Relaxed structures: Al3Ta3N8

In Al3Ta3N8 at 15 GPa, every Ta atom was replaced by P, As, Nb or Bi. Each began in the structure of Al3Ta3N8, and the atoms and the lattice relaxed at 15 GPa within its symmetry.

Al3Ta3N8 (P-6), at 15 GPa, relaxed in LDA (VASP):
{"group": "P-6", "cell": {"a": 7.945, "c": 3.197}, "sites": [["Al", "3j", 0.1541, 0.7305, 0], ["N", "1c", "1/3", "2/3", 0], ["N", "1f", "2/3", "1/3", 0.5], ["N", "3j", 0.2882, 0.0016, 0], ["N", "3k", 0.0154, 0.6702, 0.5], ["Ta", "3k", 0.3909, 0.1473, 0.5]]}

Al3P3N8 (P-6), at 15 GPa, relaxed in LDA (VASP):
{"group": "P-6", "cell": {"a": 7.555, "c": 2.796}, "sites": [["Al", "3j", 0.1639, 0.7558, 0], ["N", "1c", "1/3", "2/3", 0], ["N", "1f", "2/3", "1/3", 0.5], ["N", "3j", 0.366, 0.0397, 0], ["N", "3k", 0.2904, 0.2888, 0.5], ["P", "3k", 0.4097, 0.1715, 0.5]]}

Al3As3N8 (P-6), at 15 GPa, relaxed in LDA (VASP):
{"group": "P-6", "cell": {"a": 7.801, "c": 2.949}, "sites": [["Al", "3j", 0.1641, 0.7481, 0], ["As", "3k", 0.3996, 0.1657, 0.5], ["N", "1c", "1/3", "2/3", 0], ["N", "1f", "2/3", "1/3", 0.5], ["N", "3j", 0.3563, 0.0223, 0], ["N", "3k", 0.0174, 0.7169, 0.5]]}

Al3Nb3N8 (P-6), at 15 GPa, relaxed in LDA (VASP):
{"group": "P-6", "cell": {"a": 7.928, "c": 3.19}, "sites": [["Al", "3j", 0.153, 0.7296, 0], ["N", "1c", "1/3", "2/3", 0], ["N", "1f", "2/3", "1/3", 0.5], ["N", "3j", 0.2892, 0.0012, 0], ["N", "3k", 0.0139, 0.6698, 0.5], ["Nb", "3k", 0.3913, 0.1468, 0.5]]}

Al3Bi3N8 (P-6), at 15 GPa, relaxed in LDA (VASP):
{"group": "P-6", "cell": {"a": 8.001, "c": 3.234}, "sites": [["Al", "3j", 0.139, 0.7109, 0], ["Bi", "3k", 0.3815, 0.1186, 0.5], ["N", "1c", "1/3", "2/3", 0], ["N", "1f", "2/3", "1/3", 0.5], ["N", "3j", 0.0287, 0.2394, 0], ["N", "3k", 0.0108, 0.6261, 0.5]]}
